Relaxed structures: HfTiGeSi3

Films of HfTiGeSi3 with (100) faces were cut to different thicknesses. Each has the bulk's composition, and bare surfaces. Indices refer to the conventional cell of the ordered crystal (C2). The in-plane lattice was held at the bulk's, and all atoms relaxed.

HfTiGeSi3 (C2), relaxed in LDA (GPAW):
{"group": "C2", "cell": {"a": 4.91, "b": 8.408, "c": 4.987, "beta": 119.37}, "sites": [["Ge", "2b", 0, 0.5864, 0.5], ["Hf", "2b", 0, 0.25, 0.5], ["Si", "2a", 0, 0.1611, 0], ["Si", "2a", 0, 0.8423, 0], ["Si", "2b", 0, 0.9116, 0.5], ["Ti", "2a", 0, 0.4985, 0]]}

The (100) surface of HfTiGeSi3 (C2), 4.3 Å film, relaxed in LDA (GPAW):
12
Lattice="4.987 0 0 0 8.4083 0 0 0 15.1399" pbc="T T F"
Si 0.227 4.519 6.429
Si 3.402 6.1 6.376
Ge 1.423 7.77 6.397
Si 3.712 2.598 6.481
Hf 1.252 2.011 6.594
Ti 3.953 0.125 7.181
Ti 2.398 4.329 7.959
Hf 0.112 6.215 8.546
Si 1.137 0.315 8.711
Ge 4.928 3.566 8.743
Si 2.639 6.802 8.658
Si 2.949 1.896 8.764

The (100) surface of HfTiGeSi3 (C2), 6.4 Å film, relaxed in LDA (GPAW):
18
Lattice="4.987 0 0 0 8.4083 0 0 0 17.2798" pbc="T T F"
Ge 1.282 7.706 6.36
Hf 1.273 2.02 6.472
Ti 3.792 0.013 6.63
Si 3.739 2.711 6.574
Si 1.038 4.734 6.569
Si 3.275 5.825 6.699
Si 0.078 0.752 8.64
Si 2.572 1.358 8.64
Ge 0.078 3.453 8.64
Ti 2.572 4.179 8.64
Hf 0.078 6.343 8.64
Si 2.572 7.267 8.64
Ti 1.351 0.013 10.649
Si 1.868 5.825 10.581
Si 1.404 2.711 10.706
Si 4.106 4.734 10.71
Hf 3.87 2.02 10.808
Ge 3.861 7.706 10.919

The (100) surface of HfTiGeSi3 (C2), 8.6 Å film, relaxed in LDA (GPAW):
24
Lattice="4.987 0 0 0 8.4083 0 0 0 19.4197" pbc="T T F"
Ge 1.24 7.776 6.375
Hf 1.286 2.02 6.526
Si 0.994 4.671 6.473
Si 3.748 2.623 6.649
Ti 3.761 0.013 6.709
Si 3.055 5.922 6.68
Hf 0.045 6.281 8.471
Ge 0.045 3.458 8.609
Ti 2.562 4.197 8.587
Si 0.16 0.744 8.698
Si 2.619 1.336 8.712
Si 2.525 7.207 8.732
Si 1.411 3.002 10.688
Si 3.776 4.948 10.722
Si 1.317 5.541 10.707
Ge 3.891 7.662 10.811
Ti 1.374 8.401 10.833
Hf 3.891 2.077 10.948
Si 0.881 1.717 12.74
Ti 0.175 4.217 12.711
Si 0.188 6.827 12.771
Si 2.942 0.467 12.946
Hf 2.65 6.224 12.894
Ge 2.696 3.571 13.045
